Crystal record: CsNaMg2SbAs (Imm2)

CsNaMg2SbAs was derived from CsNaMg2Sb2 (P4mm) by replacing 50% of the Sb by As in an ordered pattern.

How was it computed?
We optimised the atoms and lattice with plane-wave r2SCAN in our DFT code, keeping the symmetry. We then ran the hybrid HSE06 (VASP) on the result. For comparison we relaxed it with PBEsol (our DFT code).

Computing times, on virtual CPUs of a shared AMD EPYC server
Method | k-points | One run
r2SCAN (our DFT code) | 4×4×4 | 86 s on 1 CPU
PBEsol (our DFT code) | 4×4×4 | 49 s on 1 CPU
r2SCAN+rVV10 (VASP) | 4×4×4 | not given
HSE06 (VASP) | 3×3×3 | not given
DD-RSH-CAM (our DFT code) | 3×3×3 | 85 s on 2 CPUs
One run is the wall time to compute the 12-atom cell from scratch, at fixed geometry with those k-points, plus any analysis of its bands, orbitals and charges, which differs between methods. One run of DD-RSH-CAM (our DFT code) leaves out the run for its permittivity.

Spin-orbit coupling is left out of the properties listed below, though the crystal holds Sb.

What does the calculation predict?
Property | r2SCAN | HSE06 | PBEsol
Band gap (eV) | 1.26 | 1.39 | 0.81
Formation energy (eV/atom) | −0.723 | n/a | −0.575
Volume per atom (Å³) | 32.12 | n/a | 31.04
Mean static permittivity | 13.6 | n/a | n/a
Bulk modulus (GPa) | n/a | n/a | 19
Harmonic-mean electron mass (m_e) | 0.183 | n/a | 0.136

In r2SCAN the gap is indirect; the valence edge is mainly Sb p and As p.

What is known of its stability?
At 0 K, r2SCAN finds no imaginary vibration at the zone centre. Its r2SCAN energy of mixing from CsNaMg2Sb2 and CsNaMg2As2 in the P4mm structure is +7 meV/atom.

Where are the atoms?
data_CsNaMg2SbAs
_symmetry_space_group_name_H-M 'Imm2'
_symmetry_Int_Tables_number 44
_cell_length_a 6.507
_cell_length_b 6.563
_cell_length_c 18.053
_cell_angle_alpha 90
_cell_angle_beta 90
_cell_angle_gamma 90
loop_
_atom_site_label
_atom_site_fract_x
_atom_site_fract_y
_atom_site_fract_z
Na1 0 0.5 0.3229
Na2 0.5 0 0.3173
Mg1 0.2496 0.2614 0.1888
As1 0 0 0.7745
Sb1 0 0 0.2893
As2 0 0.5 0.1108
Sb2 0.5 0 0.1003
Cs1 0 0 0.9945
Cs2 0 0 0.5034